Relaxed structures: V4W

Films of V4W were cut with (0001), (11-20) or (10-11) faces. Each has the bulk's composition, and bare surfaces. Indices refer to the conventional cell of the ordered crystal (R-3m). On the cubic axes of the simpler crystal in which V and W aren't told apart, (0001) is of the type {111}, (11-20) is of the type {110} and (10-11) is of the type {411}. The in-plane lattice was held at the bulk's, and all atoms relaxed.

V4W (R-3m), relaxed in r2SCAN+SOC:
{"group": "R-3m", "cell": {"a": 4.274, "c": 13.053}, "sites": [["V", "6c", 0, 0, 0.1981], ["V", "6c", 0, 0, 0.4011], ["W", "3a", 0, 0, 0]]}

The (0001) surface of V4W (R-3m), 13.0 Å film, relaxed in r2SCAN:
15
Lattice="4.2761 0 0 -2.1381 3.7033 0 0 0 25.1644" pbc="T T F"
V 0 0 6.825
V 2.138 1.234 7.494
W 0 2.469 8.191
V 0 0 9.156
V 2.138 1.234 9.97
V 0 2.469 10.841
V 0 0 11.719
W 2.138 1.234 12.582
V 0 2.469 13.446
V 0 0 14.324
V 2.138 1.234 15.194
V 0 2.469 16.008
W 0 0 16.974
V 2.138 1.234 17.67
V 0 2.469 18.339

The (0001) surface of V4W (R-3m), 13.0 Å film, relaxed in PBEsol:
15
Lattice="4.2407 0 0 -2.1204 3.6726 0 0 0 25.1644" pbc="T T F"
V 0 0 6.839
V 2.12 1.224 7.506
W 0 2.448 8.213
V 0 0 9.177
V 2.12 1.224 9.981
V 0 2.448 10.849
V 0 0 11.713
W 2.12 1.224 12.582
V 0 2.448 13.451
V 0 0 14.316
V 2.12 1.224 15.183
V 0 2.448 15.987
W 0 0 16.951
V 2.12 1.224 17.658
V 0 2.448 18.325

The (0001) surface of V4W (R-3m), 13.0 Å film, relaxed in r2SCAN+SOC:
15
Lattice="4.2744 0 0 -2.1372 3.7017 0 0 0 25.1644" pbc="T T F"
V 0 0 6.826
V 2.137 1.234 7.495
W 0 2.468 8.19
V 0 0 9.156
V 2.137 1.234 9.97
V 0 2.468 10.842
V 0 0 11.717
W 2.137 1.234 12.582
V 0 2.468 13.447
V 0 0 14.323
V 2.137 1.234 15.195
V 0 2.468 16.008
W 0 0 16.974
V 2.137 1.234 17.669
V 0 2.468 18.339

The (11-20) surface of V4W (R-3m), 8.5 Å film, relaxed in r2SCAN:
20
Lattice="6.5811 0.0106 0 -1.032 4.895 0 0 0 19.361" pbc="T T F"
V 4.463 0.504 6.599
V 0.365 1.507 6.617
W 2.775 2.453 6.553
V 5.184 3.398 6.617
V 1.086 4.402 6.599
W 0 0 8.615
V 2.439 0.982 8.609
V 4.852 1.959 8.603
V 0.697 2.947 8.603
V 3.11 3.924 8.609
W 2.775 2.453 10.746
V 4.504 0.505 10.758
V 0.336 1.471 10.752
V 5.213 3.434 10.752
V 1.045 4.401 10.758
V 2.409 0.945 12.744
V 3.14 3.96 12.744
W 0 0 12.808
V 4.893 1.96 12.762
V 0.656 2.946 12.762

The (11-20) surface of V4W (R-3m), 8.5 Å film, relaxed in PBEsol:
20
Lattice="6.5359 -0.0001 0 -1.0328 4.8649 0 0 0 19.361" pbc="T T F"
V 4.439 0.49 6.616
V 0.352 1.495 6.626
W 2.752 2.432 6.569
V 5.151 3.37 6.626
V 1.064 4.375 6.616
W 0 0 8.623
V 2.42 0.969 8.614
V 4.813 1.939 8.608
V 0.69 2.926 8.608
V 3.083 3.896 8.614
V 0.331 1.464 10.747
W 2.752 2.432 10.738
V 5.172 3.401 10.747
V 4.474 0.494 10.753
V 1.029 4.371 10.753
V 2.399 0.938 12.735
V 4.849 1.943 12.745
V 0.655 2.922 12.745
V 3.104 3.927 12.735
W 0 0 12.792

The (11-20) surface of V4W (R-3m), 8.5 Å film, relaxed in r2SCAN+SOC:
20
Lattice="6.5795 0.0093 0 -1.0327 4.8942 0 0 0 19.361" pbc="T T F"
V 4.462 0.499 6.596
V 0.363 1.506 6.615
W 2.773 2.452 6.555
V 5.184 3.397 6.615
V 1.085 4.404 6.596
W 0 0 8.615
V 2.438 0.98 8.611
V 4.849 1.957 8.602
V 0.697 2.946 8.602
V 3.109 3.924 8.611
V 0.336 1.472 10.75
W 2.773 2.452 10.746
V 5.211 3.432 10.75
V 4.504 0.504 10.759
V 1.043 4.4 10.759
V 2.411 0.946 12.746
V 3.136 3.958 12.746
W 0 0 12.806
V 4.891 1.962 12.765
V 0.656 2.942 12.765

The (10-11) surface of V4W (R-3m), 10.6 Å film, relaxed in r2SCAN:
15
Lattice="5.0026 -0.0058 0 -1.8231 3.868 0 0 0 22.9039" pbc="T T F"
V 1.686 0.795 6.7
V 2.417 3.503 7.332
W 0.085 2.404 7.86
V 2.774 1.307 8.617
V 0.492 0.232 9.281
V 1.395 3.021 10.026
V 4.076 1.921 10.748
W 1.818 0.857 11.452
V 2.739 3.655 12.156
V 0.418 2.56 12.878
V 3.144 1.482 13.623
V 0.861 0.406 14.287
W 1.727 3.178 15.044
V -0.605 2.079 15.572
V 1.949 0.919 16.204

The (10-11) surface of V4W (R-3m), 10.6 Å film, relaxed in PBEsol:
15
Lattice="4.9733 0 0 -1.808 3.836 0 0 0 22.9039" pbc="T T F"
V 1.655 0.78 6.733
V 2.398 3.474 7.351
W 0.08 2.382 7.891
V 2.756 1.299 8.64
V 0.486 0.229 9.299
V 1.389 2.999 10.036
V 4.06 1.913 10.753
W 1.808 0.852 11.452
V 2.722 3.627 12.15
V 0.419 2.541 12.868
V 3.13 1.475 13.605
V 0.86 0.405 14.264
W 1.728 3.159 15.013
V -0.59 2.066 15.553
V 1.962 0.925 16.171

The (10-11) surface of V4W (R-3m), 10.6 Å film, relaxed in r2SCAN+SOC:
15
Lattice="5.0019 -0.0051 0 -1.8224 3.8664 0 0 0 22.9039" pbc="T T F"
V 1.688 0.795 6.701
V 2.419 3.503 7.332
W 0.085 2.403 7.859
V 2.773 1.307 8.618
V 0.491 0.232 9.283
V 1.395 3.02 10.027
V 4.078 1.922 10.748
W 1.818 0.857 11.452
V 2.737 3.653 12.156
V 0.417 2.559 12.877
V 3.144 1.482 13.621
V 0.862 0.406 14.286
W 1.728 3.177 15.044
V -0.606 2.077 15.572
V 1.948 0.918 16.203
